Relaxed structures: Pt3Pd3GeSi2

In Pt3Pd3GeSi2, every Pd atom was replaced by Ru or Ir. Each began in the structure of Pt3Pd3GeSi2, and the atoms and the lattice relaxed within its symmetry.

Pt3Pd3GeSi2 (P-62m), relaxed in PBEsol:
{"group": "P-62m", "cell": {"a": 6.439, "c": 3.647}, "sites": [["Ge", "1b", 0, 0, 0.5], ["Pd", "3g", 0, 0.6036, 0.5], ["Pt", "3f", 0, 0.2749, 0], ["Si", "2c", "1/3", "2/3", 0]]}

Pt3Pd3GeSi2 (P-62m), relaxed in r2SCAN+SOC:
{"group": "P-62m", "cell": {"a": 6.435, "c": 3.709}, "sites": [["Ge", "1b", 0, 0, 0.5], ["Pd", "3g", 0, 0.6026, 0.5], ["Pt", "3f", 0, 0.2745, 0], ["Si", "2c", "1/3", "2/3", 0]]}

Pt3Pd3GeSi2 (P-62m), relaxed in HSE06:
{"group": "P-62m", "cell": {"a": 6.437, "c": 3.675}, "sites": [["Ge", "1b", 0, 0, 0.5], ["Pd", "3g", 0, 0.603, 0.5], ["Pt", "3f", 0, 0.2747, 0], ["Si", "2c", "1/3", "2/3", 0]]}

Pt3Ru3GeSi2 (P-62m), unstable to distortion according to a learned potential, relaxed in PBEsol:
{"group": "P-62m", "cell": {"a": 6.162, "c": 3.874}, "sites": [["Ge", "1b", 0, 0, 0.5], ["Pt", "3f", 0, 0.2652, 0], ["Ru", "3g", 0, 0.5868, 0.5], ["Si", "2c", "1/3", "2/3", 0]]}

Pt3Ru3GeSi2 (P-62m), unstable to distortion according to a learned potential, relaxed in r2SCAN+SOC:
{"group": "P-62m", "cell": {"a": 6.178, "c": 3.895}, "sites": [["Ge", "1b", 0, 0, 0.5], ["Pt", "3f", 0, 0.2657, 0], ["Ru", "3g", 0, 0.5869, 0.5], ["Si", "2c", "1/3", "2/3", 0]]}

Pt3Ru3GeSi2 (P-62m), unstable to distortion according to a learned potential, relaxed in HSE06:
{"group": "P-62m", "cell": {"a": 6.149, "c": 3.888}, "sites": [["Ge", "1b", 0, 0, 0.5], ["Pt", "3f", 0, 0.2658, 0], ["Ru", "3g", 0, 0.583, 0.5], ["Si", "2c", "1/3", "2/3", 0]]}

Pt3Ir3GeSi2 (P-62m), unstable to distortion according to a learned potential, relaxed in PBEsol:
{"group": "P-62m", "cell": {"a": 6.281, "c": 3.793}, "sites": [["Ge", "1b", 0, 0, 0.5], ["Ir", "3g", 0, 0.5992, 0.5], ["Pt", "3f", 0, 0.2715, 0], ["Si", "2c", "1/3", "2/3", 0]]}

Pt3Ir3GeSi2 (P-62m), unstable to distortion according to a learned potential, relaxed in r2SCAN+SOC:
{"group": "P-62m", "cell": {"a": 6.319, "c": 3.793}, "sites": [["Ge", "1b", 0, 0, 0.5], ["Ir", "3g", 0, 0.6028, 0.5], ["Pt", "3f", 0, 0.2742, 0], ["Si", "2c", "1/3", "2/3", 0]]}

Pt3Ir3GeSi2 (P-62m), unstable to distortion according to a learned potential, relaxed in HSE06:
{"group": "P-62m", "cell": {"a": 6.267, "c": 3.811}, "sites": [["Ge", "1b", 0, 0, 0.5], ["Ir", "3g", 0, 0.599, 0.5], ["Pt", "3f", 0, 0.2719, 0], ["Si", "2c", "1/3", "2/3", 0]]}
